Relaxed structures: In5Sn

Biaxial strain was applied to In5Sn in the (0001) plane. Positive strain is tensile. The atoms and the rest of the lattice relaxed, so that the only stress is the imposed one.

In5Sn (R32), -2% biaxial strain in the (0001) plane, relaxed in PBEsol (VASP):
{"group": "R32", "cell": {"a": 5.687, "c": 16.694}, "sites": [["In", "6c", 0, 0, 0.3305], ["In", "9e", 0, 0.6684, 0.5], ["Sn", "3a", 0, 0, 0]]}

In5Sn (R32), -1% biaxial strain in the (0001) plane, relaxed in PBEsol (VASP):
{"group": "R32", "cell": {"a": 5.745, "c": 16.173}, "sites": [["In", "6c", 0, 0, 0.3302], ["In", "9e", 0, 0.6685, 0.5], ["Sn", "3a", 0, 0, 0]]}

In5Sn (R32), +1% biaxial strain in the (0001) plane, relaxed in PBEsol (VASP):
{"group": "R32", "cell": {"a": 5.861, "c": 15.779}, "sites": [["In", "6c", 0, 0, 0.3316], ["In", "9e", 0, 0.6684, 0.5], ["Sn", "3a", 0, 0, 0]]}

In5Sn (R32), +2% biaxial strain in the (0001) plane, relaxed in PBEsol (VASP):
{"group": "R32", "cell": {"a": 5.919, "c": 15.592}, "sites": [["In", "6c", 0, 0, 0.3327], ["In", "9e", 0, 0.6675, 0.5], ["Sn", "3a", 0, 0, 0]]}

In5Sn (R32), +2% biaxial strain in the (0001) plane, other dimensions held, relaxed in PBEsol (VASP):
{"group": "R32", "cell": {"a": 5.919, "c": 15.98}, "sites": [["In", "6c", 0, 0, 0.3315], ["In", "9e", 0, 0.6679, 0.5], ["Sn", "3a", 0, 0, 0]]}
